Relaxed structures: Zr2MnIr2NiAl2

One point defect at a time was put into Zr2MnIr2NiAl2: Al-on-Mn antisite; Ir vacancy (site 1 of 2); Ir vacancy (site 2 of 2). The perfect cell has 32 atoms. Its lattice was held, and the atoms relaxed.

Zr2MnIr2NiAl2 (P-4m2), relaxed in r2SCAN:
{"group": "P-4m2", "cell": {"a": 4.388, "c": 6.228}, "sites": [["Al", "2g", 0, 0.5, 0.7571], ["Ir", "1b", 0.5, 0.5, 0], ["Ir", "1d", 0, 0, 0.5], ["Mn", "1a", 0, 0, 0], ["Ni", "1c", 0.5, 0.5, 0.5], ["Zr", "2g", 0, 0.5, 0.2488]]}

A neutral Al-on-Mn antisite in Zr2MnIr2NiAl2 (P-4m2), 32-atom cell, relaxed in r2SCAN:
{"group": "I-4m2", "cell": {"a": 8.775, "c": 12.457}, "sites": [["Al", "2a", 0, 0, 0], ["Al", "8i", 0, 0.248, 0.3791], ["Al", "8i", 0, 0.2579, 0.8742], ["Ir", "2c", 0, 0.5, 0.25], ["Ir", "2d", 0, 0.5, 0.75], ["Ir", "4e", 0, 0, 0.2465], ["Ir", "8g", 0.2472, 0.2472, 0], ["Mn", "2b", 0, 0, 0.5], ["Mn", "4f", 0, 0.5, 0.0004], ["Ni", "8h", 0.248, 0.252, 0.75], ["Zr", "8i", 0, 0.2483, 0.6242], ["Zr", "8i", 0, 0.2561, 0.1277]]}

A neutral Al-on-Mn antisite in Zr2MnIr2NiAl2 (P-4m2), 32-atom cell, relaxed in PBEsol:
{"group": "I-4m2", "cell": {"a": 8.729, "c": 12.386}, "sites": [["Al", "2a", 0, 0, 0], ["Al", "8i", 0, 0.2476, 0.3782], ["Al", "8i", 0, 0.2578, 0.8731], ["Ir", "2c", 0, 0.5, 0.25], ["Ir", "2d", 0, 0.5, 0.75], ["Ir", "4e", 0, 0, 0.2465], ["Ir", "8g", 0.2471, 0.2471, 0], ["Mn", "2b", 0, 0, 0.5], ["Mn", "4f", 0, 0.5, 0.0007], ["Ni", "8h", 0.248, 0.252, 0.75], ["Zr", "8i", 0, 0.2482, 0.6238], ["Zr", "8i", 0, 0.2563, 0.1276]]}

A neutral Ir vacancy (site 1 of 2) in Zr2MnIr2NiAl2 (P-4m2), 32-atom cell, spin-polarized, relaxed in r2SCAN (doubtful):
{"group": "I-4m2", "cell": {"a": 8.775, "c": 12.457}, "sites": [["Al", "8i", 0, 0.2552, 0.6308], ["Al", "8i", 0, 0.2553, 0.1278], ["Ir", "2b", 0, 0, 0.5], ["Ir", "4f", 0, 0.5, 0.5023], ["Ir", "8h", 0.2462, 0.2538, 0.75], ["Mn", "8g", 0.2436, 0.2436, 0.5], ["Ni", "2c", 0, 0.5, 0.25], ["Ni", "2d", 0, 0.5, 0.75], ["Ni", "4e", 0, 0, 0.2525], ["Zr", "8i", 0, 0.2321, 0.8821], ["Zr", "8i", 0, 0.2488, 0.3712]]}

A neutral Ir vacancy (site 1 of 2) in Zr2MnIr2NiAl2 (P-4m2), 32-atom cell, spin-polarized, relaxed in PBEsol:
{"group": "I-4m2", "cell": {"a": 8.729, "c": 12.386}, "sites": [["Al", "8i", 0, 0.2548, 0.1247], ["Al", "8i", 0, 0.2553, 0.6253], ["Ir", "2b", 0, 0, 0.5], ["Ir", "4f", 0, 0.5, 0.5024], ["Ir", "8h", 0.2465, 0.2535, 0.75], ["Mn", "8g", 0.2468, 0.2468, 0.5], ["Ni", "2c", 0, 0.5, 0.25], ["Ni", "2d", 0, 0.5, 0.75], ["Ni", "4e", 0, 0, 0.2548], ["Zr", "8i", 0, 0.2302, 0.8868], ["Zr", "8i", 0, 0.2486, 0.3755]]}

A neutral Ir vacancy (site 2 of 2) in Zr2MnIr2NiAl2 (P-4m2), 32-atom cell, spin-polarized, relaxed in r2SCAN:
{"group": "I-4m2", "cell": {"a": 8.775, "c": 12.457}, "sites": [["Al", "8i", 0, 0.2521, 0.623], ["Al", "8i", 0, 0.2532, 0.1263], ["Ir", "2b", 0, 0, 0.5], ["Ir", "4f", 0, 0.5, 0.5029], ["Ir", "8h", 0.2455, 0.2545, 0.75], ["Mn", "2c", 0, 0.5, 0.25], ["Mn", "2d", 0, 0.5, 0.75], ["Mn", "4e", 0, 0, 0.253], ["Ni", "8g", 0.2454, 0.2454, 0.5], ["Zr", "8i", 0, 0.231, 0.8883], ["Zr", "8i", 0, 0.2511, 0.3774]]}

A neutral Ir vacancy (site 2 of 2) in Zr2MnIr2NiAl2 (P-4m2), 32-atom cell, spin-polarized, relaxed in PBEsol:
{"group": "I-4m2", "cell": {"a": 8.729, "c": 12.386}, "sites": [["Al", "8i", 0, 0.2486, 0.6261], ["Al", "8i", 0, 0.2562, 0.13], ["Ir", "2b", 0, 0, 0.5], ["Ir", "4f", 0, 0.5, 0.5042], ["Ir", "8h", 0.2455, 0.2545, 0.75], ["Mn", "2c", 0, 0.5, 0.25], ["Mn", "2d", 0, 0.5, 0.75], ["Mn", "4e", 0, 0, 0.25], ["Ni", "8g", 0.244, 0.244, 0.5], ["Zr", "8i", 0, 0.2254, 0.8859], ["Zr", "8i", 0, 0.2501, 0.3747]]}
